Computed properties of LiBeP (F-43m)

The starting structure is a calculated one from the Open Quantum Materials Database.

How was it computed?
VASP relaxed the cell in r2SCAN, with PBE PAW potentials (Li_sv, Be, P), a 520 eV cutoff, Gaussian smearing of 0.02 eV. That geometry also served for G0W0@HSE06 (VASP).

Computing times, on virtual CPUs of a shared Intel Xeon server
Method | k-points | One run
r2SCAN (VASP) | 9×9×9 | not given
TASK (VASP) | 9×9×9 | not given
r2SCAN+D3(BJ) (GPAW) | 9×9×9 | 30 s on 2 CPUs
TASK (GPAW) | 9×9×9 | 22 s on 2 CPUs
HSE06 (Quantum ESPRESSO) | 5×5×5 | not given
DD-r2SCANH (VASP) | 5×5×5 | not given
G0W0@HSE06 (VASP) | 6×6×6 | not given
QSGW (VASP) | 4×4×4 | not given
RPA@r2SCAN (VASP) | n/a | not given
One run is the wall time to compute the 3-atom cell from scratch, at fixed geometry with those k-points, plus any analysis of its bands, orbitals and charges, which differs between methods. One run of DD-r2SCANH (VASP) leaves out the run for its permittivity. The RPA's time for a cell covers about twenty starts of its program, on the primitive cell and several k-meshes, which count as one run.

The G0W0@HSE06 gap is rough, as its basis and k-mesh aren't fully converged. The formation energy's elemental references include orthorhombic P. A mobility here is the drift mobility that phonons alone allow, with no impurities, defects or alloy disorder; a Hall mobility can be 0.6 to 2 times that. It is from the Boltzmann equation at the r2SCAN geometry, with bands fitted to a separate HSE06 run and spin–orbit coupling added. The phonons and couplings are PBEsol's, as the program for them takes no meta-GGA. The phonons are adjusted to match the speeds of sound and zone-centre vibrations of r2SCAN (VASP), and PBEsol's permittivity is lowered by a rule tuned to measured ones. In tests with r2SCAN the mobility was 0.7 to 1.2 times the highest measured one for the purest crystals (Si, Ge, GaAs and InP). Across 33 crystals this ratio was typically 1.3, as it was with PBEsol, and between 0.8 and 5 in four cases out of five. A change of under about 10% can be numerical.

Where are the atoms?
The crystal is cubic (F-43m). Its primitive cell in extended XYZ format, in Å:
3
Lattice="0 2.6816 2.6816 2.6816 0 2.6816 2.6816 2.6816 0" pbc="T T T"
Li 0 0 0
Be 2.682 2.682 2.682
P 4.022 4.022 4.022

What does the calculation predict?
Property | Method and value
Band gap (eV) | r2SCAN gives 1.50, G0W0@HSE06 gives 2.18
Formation energy (eV/atom) | r2SCAN gives −0.598
Volume per atom (Å³) | r2SCAN gives 12.86
Electron mobility at 300 K (mean over directions), in cm²/(V s) | r2SCAN gives 318

In r2SCAN the gap is indirect; the valence edge is mainly P p; the conduction edge is mainly Be p and P s. QSGW tends to overestimate gaps. The self-consistent QSGW in the program VASP gives a band gap of 2.25 eV.

What has been measured?
A sample of this composition has been made, with a cell that fits P4/nmm (quoted by Isikaku-Ironkwe, 2012).

What is known of its stability?
At 0 K, r2SCAN finds no imaginary vibration at the zone centre. The RPA's numerical error is about 5 meV per atom in a crystal with a clear gap and 15 in one without, or at times three times that, so it doesn't resolve smaller differences. In RPA@r2SCAN (VASP), at the r2SCAN geometry, this crystal's formation energy from the elements is −0.619 eV/atom.